Relaxed structures: Cd2SeTe

The crystal structure of Cd2SeTe was changed from P-3m1 to P3m1, R3m or P-4m2. The composition was held, and the atoms and the lattice relaxed within each structure's symmetry.

Cd2SeTe (P-3m1), unstable to distortion according to a learned potential, relaxed in r2SCAN (VASP):
{"group": "P-3m1", "cell": {"a": 4.152, "c": 20.529}, "sites": [["Cd", "2c", 0, 0, 0.2673], ["Cd", "2d", "1/3", "2/3", 0.4226], ["Cd", "2d", "1/3", "2/3", 0.9106], ["Se", "1b", 0, 0, 0.5], ["Se", "2d", "1/3", "2/3", 0.6562], ["Te", "1a", 0, 0, 0], ["Te", "2d", "1/3", "2/3", 0.1769]]}

Cd2SeTe (P-3m1), unstable to distortion according to a learned potential, relaxed in PBEsol (VASP):
{"group": "P-3m1", "cell": {"a": 4.096, "c": 20.375}, "sites": [["Cd", "2c", 0, 0, 0.2679], ["Cd", "2d", "1/3", "2/3", 0.4228], ["Cd", "2d", "1/3", "2/3", 0.9106], ["Se", "1b", 0, 0, 0.5], ["Se", "2d", "1/3", "2/3", 0.6563], ["Te", "1a", 0, 0, 0], ["Te", "2d", "1/3", "2/3", 0.1767]]}

Cd2SeTe (P-3m1), unstable to distortion according to a learned potential, relaxed in PBE (SIESTA):
{"group": "P-3m1", "cell": {"a": 4.19, "c": 20.72}, "sites": [["Cd", "2c", 0, 0, 0.2677], ["Cd", "2d", "1/3", "2/3", 0.4228], ["Cd", "2d", "1/3", "2/3", 0.9107], ["Se", "1b", 0, 0, 0.5], ["Se", "2d", "1/3", "2/3", 0.6563], ["Te", "1a", 0, 0, 0], ["Te", "2d", "1/3", "2/3", 0.1769]]}

Cd2SeTe (R3m), relaxed in r2SCAN (VASP):
{"group": "R3m", "cell": {"a": 4.49, "c": 21.997}, "sites": [["Cd", "3a", 0, 0, 0.0052], ["Cd", "3a", 0, 0, 0.495], ["Se", "3a", 0, 0, 0.1259], ["Te", "3a", 0, 0, 0.6239]]}
